Crystal record: La2CoIr3B4C2 (P42/mcm)

La2CoIr3B4C2 was derived from CeIr2B2C (I4/mmm) by replacing 25% of the Ir by Co in an ordered pattern, then replacing Ce by La, then rearranging the Co and Ir atoms into a pattern of space group P42/mcm.

How was it computed?
The geometry is from r2SCAN (VASP, 520 eV cutoff) under symmetry constraints. Values from PBEsol (VASP) and the machine-learned potential MACE-MPA-0 follow a separate relaxation.

Computing times, on virtual CPUs of a shared Intel Xeon server
Method | k-points | One run
r2SCAN (VASP) | 6×6×3 | not given
r2SCAN (GPAW) | 6×6×3 | 97 min on 8 CPUs
PBEsol (VASP) | 6×6×3 | not given
MACE-MPA-0 | n/a | under 1 s on 1 CPU
One run is the wall time to compute the 24-atom cell from scratch, at fixed geometry with those k-points, plus any analysis of its bands, orbitals and charges, which differs between methods.

The properties listed below are for a state with no moment on Co. The formation energy's elemental references include diamond-cubic C. The density of states is a broadened average over interpolated bands, and can be 20% or more from the value at the Fermi level itself. The k-mesh alone can make changes of about 3% in the density of states, so its trend here is hardly resolved.

Where are the atoms?
Tetragonal, P42/mcm (No. 132), with a = 5.419 Å, c = 10.437 Å
B 8o (0.244, 0.244, 0.3546)
C 4j (0.243, 0.757, 0)
La 4i (0.252, 0.252, 0)
Co 2b (0, 0, 1/4)
Ir 4e (0, 1/2, 1/4), 2d (1/2, 1/2, 1/4)

What does the calculation predict?
Property | r2SCAN | PBEsol | MACE-MPA-0
Formation energy (eV/atom) | −0.588 | −0.532 | −0.555
Volume per atom (Å³) | 12.77 | 12.51 | 12.78
Bulk modulus (GPa) | n/a | n/a | 179
Density of states within 0.4 eV of E_F (states/eV per atom) | 0.53 | 0.54 | n/a

It has no band gap in r2SCAN, and the states at the Fermi level are mainly Ir d and Co d.

What is known of its stability?
At 0 K, MACE-MPA-0 finds no imaginary vibration at the zone centre.